Relaxed structures: Si4Ge3Sn

In Si4Ge3Sn, one Si atom in 16 (next to 1 Ge, 2 Si and 1 Sn) was replaced by B or Co. All runs used one cell of 32 atoms, in which the atoms and the lattice relaxed.

B substituting for Si (next to 1 Ge, 2 Si and 1 Sn) in Si4Ge3Sn (Cmm2), 1 in 16, relaxed in r2SCAN:
32
Lattice="-7.9031 0.0073 -5.6244 7.9031 0.0073 -5.6244 0 -7.9434 -5.614" pbc="T T T"
Si -1.943 -5.946 -14.074
Ge 2.064 -7.892 -12.775
Ge -5.815 -7.911 -12.685
Ge -2.088 -7.911 -12.685
Sn 0.016 -7.926 -11.226
Sn 7.887 -7.926 -11.226
Ge 0.009 -3.981 -11.238
Sn 3.952 -3.931 -11.206
Ge -3.952 -7.726 -11.05
Sn -3.952 -4.169 -11.058
Si 3.952 -6.023 -9.756
Si -3.952 -1.951 -9.78
Si 0 -2.049 -9.761
B -3.952 -6.026 -9.732
Si -7.83 -5.874 -9.743
Si -0.074 -5.874 -9.743
Si -5.703 -5.96 -8.605
Si -2.2 -5.96 -8.605
Si 1.943 -5.953 -8.45
Si -5.91 -1.969 -8.44
Si -1.994 -1.969 -8.44
Si 1.991 -1.985 -8.442
Si 5.912 -1.985 -8.442
Ge -2.064 -7.899 -7.151
Ge -5.968 -4.01 -7.159
Ge -1.935 -4.01 -7.159
Ge 1.959 -3.977 -7.072
Ge 5.944 -3.977 -7.072
Ge -0.009 -3.989 -5.614
Ge 3.952 -0.018 -5.603
Si 0 -2.057 -4.137
Si -3.952 -1.846 -4.144

B substituting for Si (next to 1 Ge, 2 Si and 1 Sn) in Si4Ge3Sn (Cmm2), 1 in 16, relaxed in PBEsol:
32
Lattice="-7.8827 0.0071 -5.6142 7.8827 0.0071 -5.6142 0 -7.9289 -5.6041" pbc="T T T"
Si -1.936 -5.936 -14.049
Ge 2.058 -7.874 -12.757
Ge -5.794 -7.898 -12.661
Ge -2.089 -7.898 -12.661
Sn 0.016 -7.91 -11.204
Sn 7.866 -7.91 -11.204
Ge 0.01 -3.976 -11.219
Sn 3.941 -3.922 -11.183
Ge -3.941 -7.703 -11.023
Sn -3.941 -4.166 -11.031
Si -3.941 -1.949 -9.763
B -3.941 -6.015 -9.717
Si 3.941 -6.013 -9.736
Si -7.804 -5.864 -9.72
Si -0.078 -5.864 -9.72
Si 0 -2.048 -9.742
Si -5.679 -5.95 -8.597
Si -2.204 -5.95 -8.597
Si 1.936 -5.943 -8.435
Si -5.893 -1.965 -8.424
Si -1.989 -1.965 -8.424
Si 1.986 -1.982 -8.427
Si 5.896 -1.982 -8.427
Ge -5.952 -4.009 -7.152
Ge -1.93 -4.009 -7.152
Ge -2.058 -7.881 -7.143
Ge 1.958 -3.97 -7.06
Ge 5.925 -3.97 -7.06
Ge -0.01 -3.983 -5.604
Ge 3.941 -0.018 -5.591
Si 0 -2.055 -4.127
Si -3.941 -1.838 -4.137

Co substituting for Si (next to 1 Ge, 2 Si and 1 Sn) in Si4Ge3Sn (Cmm2), 1 in 16, spin-polarized, relaxed in r2SCAN:
32
Lattice="-8.0183 -0.0108 -5.635 8.0183 -0.0108 -5.635 0 -7.9757 -5.6503" pbc="T T T"
Ge -2.085 -7.978 -12.767
Ge 2.081 -7.962 -12.818
Sn 0.005 -7.969 -11.27
Sn 8.013 -7.969 -11.27
Ge 0.004 -4.001 -11.253
Ge -4.009 -7.887 -11.209
Sn -4.009 -4.172 -11.106
Si 4.009 -6.063 -9.803
Si 0.041 -5.91 -9.789
Si 7.977 -5.91 -9.789
Si 0.009 -2.077 -9.781
Si -4.009 -1.959 -9.783
Si 4.009 -1.914 -9.782
Co -4.009 -6.142 -9.653
Si -6.014 -5.966 -8.595
Si -2.004 -5.966 -8.595
Si 2.029 -5.986 -8.49
Si 5.989 -5.986 -8.49
Si -2.004 -2.001 -8.487
Si 2.02 -2.016 -8.469
Si 5.998 -2.016 -8.469
Ge -2.081 -7.951 -7.184
Ge -6.088 -4.006 -7.165
Ge -1.931 -4.006 -7.165
Ge 2.085 -7.967 -7.132
Ge 1.968 -4.017 -7.093
Ge 6.051 -4.017 -7.093
Sn -4.009 -3.98 -5.65
Ge -0.004 -3.99 -5.618
Ge 4.009 -0.02 -5.637
Si -0.009 -2.067 -4.146
Si 2.004 -1.991 -2.852

Co substituting for Si (next to 1 Ge, 2 Si and 1 Sn) in Si4Ge3Sn (Cmm2), 1 in 16, spin-polarized, relaxed in PBEsol (doubtful):
32
Lattice="-8.0105 -0.0055 -5.604 8.0105 -0.0055 -5.604 0 -7.9318 -5.6119" pbc="T T T"
Ge 2.086 -7.899 -12.777
Ge -5.897 -7.919 -12.669
Ge -2.113 -7.919 -12.669
Sn 0.01 -7.924 -11.216
Ge 0.006 -3.967 -11.203
Ge -4.005 -7.742 -11.046
Sn -4.005 -4.252 -10.947
Si 4.005 -6.027 -9.753
Si 0.092 -5.869 -9.745
Si 7.919 -5.869 -9.745
Si 0.01 -2.059 -9.721
Si -4.005 -1.957 -9.748
Si 4.005 -1.886 -9.73
Co -4.005 -6.13 -9.441
Si -6.048 -5.932 -8.613
Si -1.963 -5.932 -8.613
Si 2.049 -5.942 -8.428
Si 5.962 -5.942 -8.428
Si -2.013 -1.968 -8.446
Si 2.025 -2.011 -8.422
Si 5.986 -2.011 -8.422
Ge -2.086 -7.893 -7.173
Ge -6.083 -3.989 -7.157
Ge -1.928 -3.989 -7.157
Ge 2.002 -3.989 -7.025
Ge 6.009 -3.989 -7.025
Sn -0.01 -7.918 -5.612
Ge -0.006 -3.961 -5.599
Sn -4.005 -3.946 -5.636
Ge 4.005 -0.021 -5.623
Si -0.01 -2.053 -4.117
Si 2.013 -1.963 -2.842
